Computed properties of GaAl5As4Sb2 (P2)

The starting structure is that of AlAs (F-43m), with 1/6 of the Al replaced by Ga and 1/3 of the As replaced by Sb in one ordered arrangement.

Method
Our DFT code relaxed the cell in r2SCAN, with our DFT code's soft PAW datasets, plane waves to 500 eV, Gaussian smearing of 0.02 eV. A copy was also relaxed with PBEsol (our DFT code) and the machine-learned potential SevenNet-l3i5+D3(BJ).

Computing times, on virtual CPUs of a shared Intel Xeon server
Method | k-points | One run
r2SCAN (our DFT code) | 5×5×3 | 3.2 min on 1 CPU
r2SCAN (VASP) | 5×5×3 | not given
PBEsol (our DFT code) | 5×5×3 | 88 s on 1 CPU
TM (VASP) | 5×5×3 | not given
r2SCAN+D3(BJ) (GPAW) | 5×5×3 | not given
HSE06 (our DFT code) | 3×3×2 | 2.1 min on 1 CPU
SevenNet-l3i5+D3(BJ) | n/a | under 1 s on 1 CPU
One run is the wall time to compute the 12-atom cell from scratch, at fixed geometry with those k-points, plus any analysis of its bands, orbitals and charges, which differs between methods. Semilocal runs correct the energies, forces and stresses of HSE06 (our DFT code) for a coarse k-mesh, and a single run's time leaves them out.

The hardness isn't simulated, but is estimated as 0.151 times the shear modulus, by Teter's empirical rule. In tests on known covalent crystals, that was typically within 20% of the measured hardness, and at times 50% off. It leaves out the hardening of real samples by alloying, dopants and other defects.

Structure
data_GaAl5As4Sb2
_symmetry_space_group_name_H-M 'P2'
_symmetry_Int_Tables_number 3
_cell_length_a 5.843
_cell_length_b 5.845
_cell_length_c 9.224
_cell_angle_alpha 90
_cell_angle_beta 108.46
_cell_angle_gamma 90
loop_
_atom_site_label
_atom_site_fract_x
_atom_site_fract_y
_atom_site_fract_z
Al1 0.3395 0.9934 0.6585
Al2 0.1806 0.5054 0.3411
Al3 0.5 0.5266 0
Ga1 0 0.9776 0
As1 0.3361 0.75 0.1731
As2 0 0.749 0.5
As3 0.5 0.25 0.5
Sb1 0.1666 0.2497 0.8321

Ga has 2 As at 2.49 and 2 Sb at 2.61 Å.

Stability
At 0 K, PBEsol finds no imaginary vibration at the zone centre.

Properties
Property | r2SCAN | PBEsol | SevenNet-l3i5+D3(BJ)
Formation energy (eV/atom) | −0.462 | −0.295 | −0.276
Bulk modulus (GPa) | n/a | 64 | 65
Vickers hardness estimate (GPa) | n/a | 5.4 | 4.0
Shear modulus (GPa) | n/a | 36 | 27